Relaxed structures: InSbSe3

In InSbSe3 at 8 GPa, every In atom was replaced by Sc or Ga. Each began in the structure of InSbSe3, and the atoms and the lattice relaxed at 8 GPa within its symmetry.

InSbSe3 (R3m), at 8 GPa, relaxed in PBEsol (VASP):
{"group": "R3m", "cell": {"a": 3.938, "c": 24.442}, "sites": [["In", "3a", 0, 0, 0.8117], ["Sb", "3a", 0, 0, 0.4007], ["Se", "3a", 0, 0, 0.0008], ["Se", "3a", 0, 0, 0.2036], ["Se", "3a", 0, 0, 0.6082]]}

InSbSe3 (R3m), at 8 GPa, relaxed in optB88-vdW (CP2K):
{"group": "R3m", "cell": {"a": 4.019, "c": 25.076}, "sites": [["In", "3a", 0, 0, 0.8122], ["Sb", "3a", 0, 0, 0.4009], ["Se", "3a", 0, 0, 0.0011], ["Se", "3a", 0, 0, 0.2028], ["Se", "3a", 0, 0, 0.608]]}

ScSbSe3 (R3m), at 8 GPa, relaxed in optB88-vdW (CP2K):
{"group": "R3m", "cell": {"a": 3.809, "c": 27.028}, "sites": [["Sb", "3a", 0, 0, 0.5969], ["Sc", "3a", 0, 0, 0.1892], ["Se", "3a", 0, 0, 0.3858], ["Se", "3a", 0, 0, 0.8059], ["Se", "3a", 0, 0, 0.9971]]}

GaSbSe3 (R3m), at 8 GPa, relaxed in r2SCAN (VASP):
{"group": "R3m", "cell": {"a": 3.715, "c": 26.255}, "sites": [["Ga", "3a", 0, 0, 0.8126], ["Sb", "3a", 0, 0, 0.4054], ["Se", "3a", 0, 0, 0.0055], ["Se", "3a", 0, 0, 0.1941], ["Se", "3a", 0, 0, 0.6074]]}

GaSbSe3 (R3m), at 8 GPa, relaxed in PBEsol (VASP):
{"group": "R3m", "cell": {"a": 3.686, "c": 25.859}, "sites": [["Ga", "3a", 0, 0, 0.1875], ["Sb", "3a", 0, 0, 0.5937], ["Se", "3a", 0, 0, 0.3947], ["Se", "3a", 0, 0, 0.8031], ["Se", "3a", 0, 0, 0.9959]]}

GaSbSe3 (R3m), at 8 GPa, relaxed in optB88-vdW (CP2K):
{"group": "R3m", "cell": {"a": 3.864, "c": 25.307}, "sites": [["Ga", "3a", 0, 0, 0.8128], ["Sb", "3a", 0, 0, 0.4061], ["Se", "3a", 0, 0, 0.0035], ["Se", "3a", 0, 0, 0.1974], ["Se", "3a", 0, 0, 0.6052]]}
